Relaxed structures: V2GeO4F2

In V2GeO4F2, every V atom was replaced by Al, Cr or Ni. Each began in the structure of V2GeO4F2, and the atoms and the lattice relaxed within its symmetry.

Al2GeO4F2 (Pnma), relaxed in r2SCAN:
{"group": "Pnma", "cell": {"a": 8.987, "b": 8.529, "c": 4.757}, "sites": [["Al", "8d", 0.131, 0.082, 0.593], ["F", "8d", 0.249, 0.5535, 0.396], ["Ge", "4c", 0.0601, 0.75, 0.9003], ["O", "4c", 0.0345, 0.25, 0.7786], ["O", "4c", 0.2462, 0.25, 0.4562], ["O", "8d", 0.0088, 0.5837, 0.7063]]}

Al2GeO4F2 (Pnma), relaxed in PBEsol:
{"group": "Pnma", "cell": {"a": 9.013, "b": 8.561, "c": 4.771}, "sites": [["Al", "8d", 0.1312, 0.082, 0.5935], ["F", "8d", 0.2493, 0.5535, 0.3972], ["Ge", "4c", 0.06, 0.75, 0.8997], ["O", "4c", 0.0348, 0.25, 0.7783], ["O", "4c", 0.2459, 0.25, 0.4564], ["O", "8d", 0.0084, 0.5834, 0.7059]]}

Cr2GeO4F2 (Pnma), spin-polarized, not the ground state, relaxed in PBEsol:
{"group": "Pnma", "cell": {"a": 9.225, "b": 8.758, "c": 4.84}, "sites": [["Cr", "8d", 0.1315, 0.0822, 0.5936], ["F", "8d", 0.2483, 0.5684, 0.4145], ["Ge", "4c", 0.0588, 0.75, 0.9004], ["O", "4c", 0.0275, 0.25, 0.7718], ["O", "4c", 0.2498, 0.25, 0.447], ["O", "8d", 0.0042, 0.5835, 0.7188]]}

Ni2GeO4F2 (Pnma), spin-polarized, relaxed in PBEsol:
{"group": "Pnma", "cell": {"a": 9.083, "b": 8.499, "c": 4.769}, "sites": [["F", "8d", 0.2462, 0.5706, 0.4117], ["Ge", "4c", 0.0611, 0.75, 0.9038], ["Ni", "8d", 0.1316, 0.0815, 0.5912], ["O", "4c", 0.0245, 0.25, 0.7598], ["O", "4c", 0.242, 0.25, 0.4373], ["O", "8d", 0.0035, 0.5764, 0.7241]]}

Cr2GeO4F2 (Pnma), held on the lattice of V2GeO4F2, spin-polarized, relaxed in r2SCAN:
{"group": "Pnma", "cell": {"a": 9.423, "b": 8.705, "c": 4.953}, "sites": [["Cr", "8d", 0.1316, 0.0818, 0.5926], ["F", "8d", 0.2478, 0.5646, 0.4051], ["Ge", "4c", 0.0588, 0.75, 0.9033], ["O", "4c", 0.0303, 0.25, 0.7817], ["O", "4c", 0.2458, 0.75, 0.9538], ["O", "8d", 0.0064, 0.5868, 0.7141]]}

Cr2GeO4F2 (Pnma), held on the lattice of V2GeO4F2, spin-polarized, relaxed in PBEsol:
{"group": "Pnma", "cell": {"a": 9.368, "b": 8.684, "c": 4.965}, "sites": [["Cr", "8d", 0.1319, 0.0818, 0.5923], ["F", "8d", 0.2487, 0.5649, 0.4061], ["Ge", "4c", 0.0577, 0.75, 0.9029], ["O", "4c", 0.0307, 0.25, 0.7783], ["O", "4c", 0.2472, 0.75, 0.9532], ["O", "8d", 0.0051, 0.585, 0.7129]]}
